La2RuCoO6 (Fm-3m)

La2RuCoO6 was modelled from La2TiVO6 (Fm-3m; itself made from LaTiO3 by substitution) by replacing V by Mn, then replacing Ti by Ru, then replacing Mn by Co.

Method
The DFT code relaxed the cell in LDA, with the DFT code's soft PAW datasets, plane waves to 420 eV, Gaussian smearing of 0.1 eV. That geometry also served for the hybrid HSE06. A copy was also relaxed with the machine-learned potential SevenNet-0.

Computing times, on virtual CPUs of a shared Intel Xeon (Granite Rapids) server
Method | k-points | One run
LDA | 7×7×7 | 57 s on 1 CPU
r2SCAN | 7×7×7 | 2.3 min on 1 CPU
HSE06 | 4×4×4 | 3.8 min on 4 CPUs
SevenNet-0 | n/a | under 1 s on 1 CPU
One run is the wall time to compute the 10-atom cell from scratch, at fixed geometry with those k-points, plus any analysis of its bands, orbitals and charges, which differs between methods.

A machine-learned potential finds that this structure, once disturbed, distorts and gains at least 99 meV per atom. The density of states is a broadened average over interpolated bands, and can be 20% or more from the value at the Fermi level itself. Bulk La2RuCoO6 was computed with parallel spins. At its relaxed geometry under LDA, one antiparallel start ends about 40 meV per magnetic atom higher, and no other order was tried.

Structure
data_La2RuCoO6
_symmetry_space_group_name_H-M 'Fm-3m'
_symmetry_Int_Tables_number 225
_cell_length_a 7.665
_cell_length_b 7.665
_cell_length_c 7.665
_cell_angle_alpha 90
_cell_angle_beta 90
_cell_angle_gamma 90
loop_
_atom_site_label
_atom_site_fract_x
_atom_site_fract_y
_atom_site_fract_z
O1 0 0 0.254
Ru1 0 0 0
Co1 0 0 0.5
La1 0.25 0.25 0.25

Properties
Formation energy (eV/atom): LDA gives −2.442
Spin moment per atom (μB): LDA gives 0.36, HSE06 gives 0.50
Volume per atom (Å³): LDA gives 11.26, SevenNet-0 gives 12.35
Density of states at E_F (states/eV per atom): LDA gives 0.54

It has no band gap in LDA, and the states at the Fermi level are mainly Ru d, Co d and O p.

Experiment
A sample of this composition has been made, with a cell that fits P21/c (Bos et al., 2005).

Stability
At 0 K, LDA finds it unstable, with imaginary vibration at the zone centre (down to 203i cm⁻¹).